Relaxed structures: Ta2Nb2C3

In Ta2Nb2C3, every Ta atom was replaced by Al or W. Each began in the structure of Ta2Nb2C3, and the atoms and the lattice relaxed within its symmetry.

Ta2Nb2C3 (C2/m), relaxed in PBEsol (VASP):
{"group": "C2/m", "cell": {"a": 10.323, "b": 3.124, "c": 5.406, "beta": 100.13}, "sites": [["C", "2a", 0, 0, 0], ["C", "4i", 0.2481, 0.5, 0.2469], ["Nb", "4i", 0.1308, 0, 0.3715], ["Ta", "4i", 0.1259, 0.5, 0.8821]]}

W2Nb2C3 (C2/m), relaxed in PBEsol (VASP):
{"group": "C2/m", "cell": {"a": 10.097, "b": 3.08, "c": 5.351, "beta": 98.63}, "sites": [["C", "2a", 0, 0, 0], ["C", "4i", 0.2487, 0.5, 0.2497], ["Nb", "4i", 0.127, 0, 0.3708], ["W", "4i", 0.1302, 0.5, 0.8863]]}

W2Nb2C3 (C2/m), held on the lattice of Ta2Nb2C3, relaxed in r2SCAN (VASP):
{"group": "C2/m", "cell": {"a": 10.389, "b": 3.141, "c": 5.44, "beta": 100.05}, "sites": [["C", "2a", 0, 0, 0], ["C", "4i", 0.2499, 0, 0.7534], ["Nb", "4i", 0.1304, 0, 0.3638], ["W", "4i", 0.1314, 0.5, 0.8841]]}

W2Nb2C3 (C2/m), held on the lattice of Ta2Nb2C3, relaxed in PBEsol (VASP):
{"group": "C2/m", "cell": {"a": 10.323, "b": 3.124, "c": 5.406, "beta": 100.14}, "sites": [["C", "2a", 0, 0, 0], ["C", "4i", 0.2493, 0, 0.7529], ["Nb", "4i", 0.1311, 0, 0.3649], ["W", "4i", 0.1304, 0.5, 0.8852]]}
